Relaxed structures: MgZn4S4Te

Films of MgZn4S4Te with (11-20) faces were cut to different thicknesses. Each has the bulk's composition, and bare surfaces. Indices refer to the conventional cell of the ordered crystal (R3m). The in-plane lattice was held at the bulk's, and all atoms relaxed.

MgZn4S4Te (R3m), relaxed in HSE06 (our DFT code):
{"group": "R3m", "cell": {"a": 3.976, "c": 48.676}, "sites": [["Mg", "3a", 0, 0, 0.0025], ["S", "3a", 0, 0, 0.053], ["S", "3a", 0, 0, 0.3195], ["S", "3a", 0, 0, 0.5127], ["S", "3a", 0, 0, 0.7829], ["Te", "3a", 0, 0, 0.9151], ["Zn", "3a", 0, 0, 0.2716], ["Zn", "3a", 0, 0, 0.4643], ["Zn", "3a", 0, 0, 0.7346], ["Zn", "3a", 0, 0, 0.8606]]}

MgZn4S4Te (R3m), relaxed in PBEsol+D3(BJ) (SIESTA):
{"group": "R3m", "cell": {"a": 3.921, "c": 48.152}, "sites": [["Mg", "3a", 0, 0, 0.997], ["S", "3a", 0, 0, 0.2168], ["S", "3a", 0, 0, 0.4876], ["S", "3a", 0, 0, 0.6806], ["S", "3a", 0, 0, 0.9463], ["Te", "3a", 0, 0, 0.0857], ["Zn", "3a", 0, 0, 0.1402], ["Zn", "3a", 0, 0, 0.2651], ["Zn", "3a", 0, 0, 0.5359], ["Zn", "3a", 0, 0, 0.7282]]}

The (11-20) surface of MgZn4S4Te (R3m), 3.9 Å film, relaxed in HSE06 (our DFT code):
20
Lattice="16.3882 -0.0023 0 -0.9636 6.8187 0 0 0 14.9663" pbc="T T F"
Te 11.797 2.764 5.99
S 14.67 5.558 6.382
S 8.768 0.16 6.544
S 5.335 1.853 6.475
S 1.922 3.522 6.464
Zn 9.513 2.243 7.066
Mg -0.374 3.742 7.066
Zn 12.63 4.915 7.146
Zn 3.194 1.788 7.219
Zn 6.616 0.15 7.252
Zn 6.134 3.56 7.714
Zn 2.712 5.198 7.747
Zn 13.112 1.506 7.82
Mg 0.107 0.332 7.9
Zn 9.031 5.652 7.901
S 8.286 3.569 8.422
S 2.403 0.113 8.503
S 4.853 5.263 8.491
S 15.152 2.148 8.584
Te 11.315 6.173 8.977

The (11-20) surface of MgZn4S4Te (R3m), 3.9 Å film, relaxed in PBEsol (our DFT code):
20
Lattice="16.23 0.0011 0 -0.9529 6.7428 0 0 0 14.9663" pbc="T T F"
Te 11.683 2.756 6.002
S 14.506 5.555 6.324
S 8.687 0.17 6.537
S 5.285 1.803 6.482
S 1.9 3.404 6.468
Zn 9.43 2.23 7.086
Mg -0.376 3.777 7.122
Zn 12.51 4.899 7.139
Zn 3.175 1.701 7.246
Zn 6.561 0.12 7.257
Zn 6.085 3.492 7.709
Zn 2.699 5.072 7.72
Mg 0.101 0.406 7.844
Zn 12.986 1.528 7.827
Zn 8.953 5.601 7.88
S 8.211 3.541 8.43
S 2.377 0.032 8.498
S 4.808 5.175 8.484
S 14.982 2.183 8.643
Te 11.207 6.127 8.964

The (11-20) surface of MgZn4S4Te (R3m), 3.9 Å film, relaxed in r2SCAN (our DFT code):
20
Lattice="16.3131 -0.0017 0 -0.9589 6.7855 0 0 0 14.9663" pbc="T T F"
Te 11.739 2.76 5.994
S 14.586 5.562 6.369
S 5.315 1.825 6.482
S 1.92 3.485 6.471
S 8.729 0.153 6.55
Zn 9.473 2.225 7.072
Mg -0.377 3.755 7.073
Zn 12.567 4.906 7.145
Zn 3.189 1.764 7.229
Zn 6.591 0.134 7.259
Zn 6.112 3.527 7.707
Zn 2.709 5.157 7.738
Zn 13.046 1.513 7.822
Mg 0.103 0.363 7.893
Zn 8.993 5.618 7.894
S 8.25 3.545 8.416
S 2.399 0.092 8.495
S 4.835 5.218 8.484
S 15.066 2.169 8.597
Te 11.259 6.153 8.972

The (11-20) surface of MgZn4S4Te (R3m), 5.9 Å film, relaxed in HSE06 (our DFT code):
30
Lattice="16.3882 -0.0023 0 -0.9636 6.8187 0 0 0 16.9327" pbc="T T F"
Te 11.892 2.617 6.042
S 14.829 5.645 6.366
S 8.781 0.034 6.495
S 5.396 1.98 6.48
S 2.043 3.772 6.477
Mg -0.308 3.672 6.74
Zn 12.72 4.936 6.708
Zn 6.566 0.108 6.947
Zn 3.181 1.872 6.949
Zn 9.489 2.173 6.872
S 2.398 0.282 8.466
Zn 12.845 1.943 8.466
S 15.219 2.203 8.466
Zn 5.991 3.112 8.466
S 8.36 3.466 8.466
Zn 2.551 4.944 8.466
S 4.906 5.3 8.466
Zn 8.618 5.86 8.466
Te 11.29 6.192 8.466
Mg 15.318 6.802 8.466
Zn 6.566 0.108 9.986
Zn 3.181 1.872 9.984
Zn 9.489 2.173 10.06
Mg -0.308 3.672 10.192
Zn 12.72 4.936 10.225
S 8.781 0.034 10.437
S 5.396 1.98 10.453
S 2.043 3.772 10.456
S 14.829 5.645 10.567
Te 11.892 2.617 10.891

The (11-20) surface of MgZn4S4Te (R3m), 5.9 Å film, relaxed in PBEsol (our DFT code):
30
Lattice="16.23 0.0011 0 -0.9529 6.7428 0 0 0 16.9327" pbc="T T F"
Te 11.768 2.575 6.062
S 14.672 5.598 6.343
S 8.699 0.036 6.508
S 5.353 1.967 6.488
S 2.055 3.737 6.48
Mg -0.3 3.628 6.745
Zn 12.604 4.862 6.752
Zn 9.398 2.151 6.927
Zn 6.511 0.123 7.001
Zn 3.167 1.857 7.002
S 2.378 0.258 8.466
Zn 12.697 1.943 8.466
S 15.043 2.178 8.466
Zn 5.927 3.072 8.466
S 8.263 3.453 8.466
Zn 2.526 4.874 8.466
S 4.856 5.227 8.466
Zn 8.539 5.814 8.466
Te 11.177 6.132 8.466
Mg 15.148 6.709 8.466
Zn 6.511 0.123 9.931
Zn 3.167 1.857 9.93
Zn 9.398 2.151 10.006
Mg -0.3 3.628 10.187
Zn 12.604 4.862 10.181
S 8.699 0.036 10.425
S 5.353 1.967 10.445
S 2.055 3.737 10.453
S 14.672 5.598 10.589
Te 11.768 2.575 10.87

The (11-20) surface of MgZn4S4Te (R3m), 5.9 Å film, relaxed in r2SCAN (our DFT code):
30
Lattice="16.3131 -0.0017 0 -0.9589 6.7855 0 0 0 16.9327" pbc="T T F"
Te 11.829 2.607 6.049
S 14.752 5.624 6.362
S 8.738 0.034 6.507
S 5.377 1.969 6.488
S 2.046 3.752 6.483
Mg -0.308 3.649 6.732
Zn 12.664 4.907 6.731
Zn 9.446 2.158 6.9
Zn 6.54 0.114 6.979
Zn 3.179 1.87 6.978
S 2.395 0.274 8.466
Zn 12.772 1.942 8.466
S 15.135 2.197 8.466
Zn 5.963 3.094 8.466
S 8.315 3.457 8.466
Zn 2.54 4.914 8.466
S 4.882 5.264 8.466
Zn 8.582 5.834 8.466
Te 11.235 6.164 8.466
Mg 15.244 6.77 8.466
Zn 6.54 0.114 9.954
Zn 3.179 1.87 9.955
Zn 9.446 2.158 10.033
Mg -0.308 3.649 10.201
Zn 12.664 4.907 10.202
S 8.738 0.034 10.426
S 5.377 1.969 10.445
S 2.046 3.752 10.45
S 14.752 5.624 10.571
Te 11.829 2.607 10.884

The (11-20) surface of MgZn4S4Te (R3m), 5.9 Å film, relaxed in PBEsol+D3(BJ) (SIESTA):
30
Lattice="16.2086 0.0044 0 -0.9503 6.7242 0 0 0 16.9327" pbc="T T F"
Te 11.787 2.543 6.015
S 14.665 5.665 6.297
S 5.357 1.976 6.44
S 2.075 3.774 6.432
S 7.747 6.684 6.454
Mg -0.292 3.672 6.734
Zn 12.603 4.866 6.737
Zn 9.39 2.096 6.902
Zn 6.493 0.101 6.98
Zn 3.152 1.849 6.981
S 2.344 0.263 8.466
Zn 12.661 1.982 8.466
S 15.019 2.233 8.466
Zn 5.917 3.005 8.466
S 8.259 3.39 8.466
Zn 2.516 4.862 8.466
S 4.857 5.187 8.466
Zn 8.469 5.766 8.466
Te 11.139 6.116 8.466
Mg 15.081 6.717 8.466
Zn 6.493 0.101 9.953
Zn 3.152 1.849 9.951
Zn 9.39 2.096 10.03
Mg -0.292 3.672 10.198
Zn 12.603 4.866 10.196
S 5.357 1.976 10.493
S 2.075 3.774 10.5
S 7.747 6.684 10.479
S 14.665 5.665 10.636
Te 11.787 2.543 10.918

The (11-20) surface of MgZn4S4Te (R3m), 7.9 Å film, relaxed in HSE06 (our DFT code):
40
Lattice="16.3882 -0.0023 0 -0.9636 6.8187 0 0 0 18.899" pbc="T T F"
Te 11.838 2.66 5.859
S 14.841 5.603 6.321
S 8.774 0.088 6.549
S 5.386 1.947 6.486
S 2.102 3.758 6.476
Zn 12.742 4.884 6.729
Mg -0.236 3.697 6.803
Zn 9.53 2.209 6.944
Zn 6.585 0.141 7.112
Zn 3.202 1.87 7.087
Zn 12.92 1.897 8.147
Zn 6.008 3.172 8.349
S 15.253 2.188 8.44
Zn 2.576 4.977 8.39
Zn 8.702 5.86 8.398
Mg 15.349 6.802 8.353
S 2.405 0.277 8.539
S 8.358 3.497 8.478
Te 11.348 6.189 8.475
S 4.918 5.312 8.565
S 5.4 1.903 10.334
S 8.84 0.087 10.421
Te 11.83 2.779 10.424
S 1.924 3.686 10.36
Zn 3.058 1.567 10.509
Zn 9.183 2.45 10.501
Mg 15.831 3.392 10.546
S 14.772 5.597 10.459
Zn 5.526 6.581 10.55
Zn 12.438 5.306 10.752
Zn 6.103 3.55 11.787
Zn 2.721 5.279 11.812
Zn 9.048 5.619 11.955
Mg 0.246 0.288 12.096
Zn 13.224 1.475 12.17
S 2.584 0.349 12.423
S 8.292 3.497 12.35
S 4.905 5.356 12.413
S 15.323 2.194 12.578
Te 11.357 6.069 13.04

The (11-20) surface of MgZn4S4Te (R3m), 7.9 Å film, relaxed in PBEsol (our DFT code):
40
Lattice="16.23 0.0011 0 -0.9529 6.7428 0 0 0 18.899" pbc="T T F"
Te 11.705 2.627 5.88
S 14.678 5.555 6.299
S 5.346 1.927 6.513
S 2.125 3.724 6.492
S 8.692 0.085 6.581
Mg -0.218 3.668 6.822
Zn 12.625 4.808 6.785
Zn 9.441 2.183 7.003
Zn 6.53 0.15 7.177
Zn 3.192 1.855 7.151
Zn 12.774 1.898 8.15
Mg 15.182 6.722 8.348
S 15.08 2.173 8.445
Zn 5.951 3.126 8.374
Zn 2.556 4.909 8.412
Zn 8.621 5.806 8.424
S 8.272 3.473 8.493
Te 11.236 6.13 8.492
S 2.387 0.258 8.554
S 4.872 5.24 8.58
S 5.349 1.868 10.319
S 1.91 3.629 10.345
S 8.748 0.102 10.406
Te 11.713 2.758 10.407
Zn 3.033 1.537 10.487
Zn 9.098 2.434 10.475
S 14.603 5.544 10.454
Zn 5.474 6.498 10.525
Mg 15.658 3.35 10.551
Zn 12.297 5.269 10.749
Zn 6.054 3.521 11.722
Zn 2.715 5.226 11.748
Zn 8.965 5.555 11.896
Mg 0.258 0.296 12.077
Zn 13.101 1.437 12.114
S 8.216 3.457 12.318
S 2.601 0.353 12.407
S 4.869 5.299 12.386
S 15.155 2.183 12.6
Te 11.229 5.999 13.019

The (11-20) surface of MgZn4S4Te (R3m), 7.9 Å film, relaxed in r2SCAN (our DFT code):
40
Lattice="16.3131 -0.0017 0 -0.9589 6.7855 0 0 0 18.899" pbc="T T F"
Te 11.774 2.649 5.869
S 14.762 5.583 6.317
S 5.369 1.934 6.503
S 2.11 3.742 6.489
S 8.731 0.084 6.572
Mg -0.233 3.678 6.793
Zn 12.685 4.852 6.753
Zn 9.487 2.193 6.97
Zn 6.558 0.144 7.148
Zn 3.202 1.869 7.118
Zn 12.848 1.9 8.154
S 15.172 2.185 8.438
Zn 5.981 3.149 8.362
Zn 2.567 4.948 8.402
Zn 8.663 5.831 8.412
Mg 15.275 6.771 8.355
S 2.402 0.271 8.541
S 8.316 3.482 8.482
Te 11.292 6.164 8.476
S 4.896 5.278 8.57
S 5.376 1.885 10.329
S 8.795 0.089 10.417
Te 11.772 2.771 10.423
S 1.923 3.664 10.358
Zn 3.047 1.555 10.497
Zn 9.142 2.438 10.487
Mg 15.755 3.379 10.544
S 14.693 5.578 10.461
Zn 5.502 6.542 10.537
Zn 12.369 5.293 10.745
Zn 6.079 3.537 11.751
Zn 2.723 5.261 11.781
Zn 9.007 5.586 11.929
Mg 0.246 0.286 12.106
Zn 13.165 1.459 12.146
S 8.252 3.477 12.327
S 2.59 0.349 12.409
S 4.89 5.327 12.396
S 15.241 2.19 12.582
Te 11.294 6.042 13.03

The (11-20) surface of MgZn4S4Te (R3m), 7.9 Å film, relaxed in PBEsol+D3(BJ) (SIESTA):
40
Lattice="16.2086 0.0044 0 -0.9503 6.7242 0 0 0 18.899" pbc="T T F"
Te 11.697 2.613 5.808
S 14.663 5.585 6.255
S 5.341 1.923 6.442
S 2.158 3.756 6.43
S 8.671 0.03 6.516
Mg -0.186 3.707 6.836
Zn 12.633 4.772 6.838
Zn 9.441 2.129 7.007
Zn 6.511 0.15 7.204
Zn 3.19 1.862 7.17
Zn 12.761 1.923 8.095
Zn 5.945 3.091 8.33
Mg 15.134 6.723 8.327
Zn 2.549 4.898 8.395
Zn 8.575 5.775 8.4
S 15.062 2.208 8.455
S 8.263 3.434 8.505
Te 11.211 6.128 8.526
S 2.358 0.259 8.58
S 4.87 5.204 8.623
S 5.345 1.841 10.276
S 1.883 3.621 10.318
S 8.738 0.072 10.394
Te 11.686 2.765 10.373
S 14.587 5.57 10.444
Zn 3.025 1.536 10.504
Zn 9.05 2.413 10.499
Mg 15.609 3.361 10.572
Zn 5.47 6.453 10.569
Zn 12.286 5.285 10.804
Zn 6.036 3.512 11.695
Zn 2.714 5.224 11.729
Zn 8.966 5.492 11.892
Mg 0.289 0.345 12.063
Zn 13.108 1.41 12.061
S 8.196 3.392 12.383
S 2.634 0.394 12.469
S 4.865 5.285 12.457
S 15.138 2.222 12.644
Te 11.221 5.975 13.091
